Computed properties of Ti4WRu3 (I4/mmm)

This crystal was derived from Ta4WRu3 (I4/mmm) by replacing Ta by Ti.

How was it computed?
r2SCAN: meta-GGA DFT (our DFT code), gave the structure
PBEsol: plane-wave DFT (our DFT code), relaxed for itself

Computing times, on virtual CPUs of a shared AMD EPYC server
Method | k-points | One run
r2SCAN (our DFT code) | 8×8×8 | 48 s on 1 CPU
PBEsol (our DFT code) | 8×8×8 | 24 s on 1 CPU
r2SCAN-L (VASP) | 8×8×8 | not given
SCAN (VASP) | 8×8×8 | not given
HSE06 (our DFT code) | 7×7×7 | 97 s on 6 CPUs
HSEsol (our DFT code) | 7×7×7 | 1.7 min on 6 CPUs
One run is the wall time to compute the 8-atom cell from scratch, at fixed geometry with those k-points, plus any analysis of its bands, orbitals and charges, which differs between methods.

The resistivity is only the part that phonons cause in a perfect, ordered crystal, by the Boltzmann equation with harmonic phonons and no thermal expansion. In tests, half of 74 compounds measured 1.1 to 2 times r2SCAN's value, or 1.2 to 2.1 times PBEsol's, in part from their defects. A quarter measured more, carbides often several times as much, and a few about a third less than was computed. Spin-orbit coupling is left out, and can matter with W: in tests with Ta, W, Re, Ir and Pt, leaving it out put the resistivity 4 to 36% low. The mean over directions is the inverse of the mean conductivity, and is near a polycrystal's value.

What does the calculation predict?
Formation energy (eV/atom): r2SCAN gives −0.584, PBEsol gives −0.531
Volume per atom (Å³): r2SCAN gives 14.76, PBEsol gives 14.46
Resistivity from phonons at 300 K (mean over directions), in μΩ cm: r2SCAN gives 20.8, PBEsol gives 19.4
Bulk modulus (GPa): PBEsol gives 224

It has no band gap in r2SCAN, and the states at the Fermi level are mainly Ti d, Ru d and W d. It has none in HSE06 or HSEsol either.

What is known of its stability?
At 0 K, r2SCAN finds no imaginary vibration in a supercell of 216 atoms.

Where are the atoms?
The crystal is tetragonal (I4/mmm). Its primitive cell in POSCAR format:
Ti4WRu3
1.0
0 -4.3617 0
-4.3617 0 0
2.1809 -2.1809 -6.205
Ru Ti W
3 4 1
Direct
0.5 0.5 0
0.2497 0.7503 0.5006
0.7503 0.2497 0.4994
0.626 0.874 0.748
0.374 0.126 0.252
0.126 0.374 0.748
0.874 0.626 0.252
0 0 0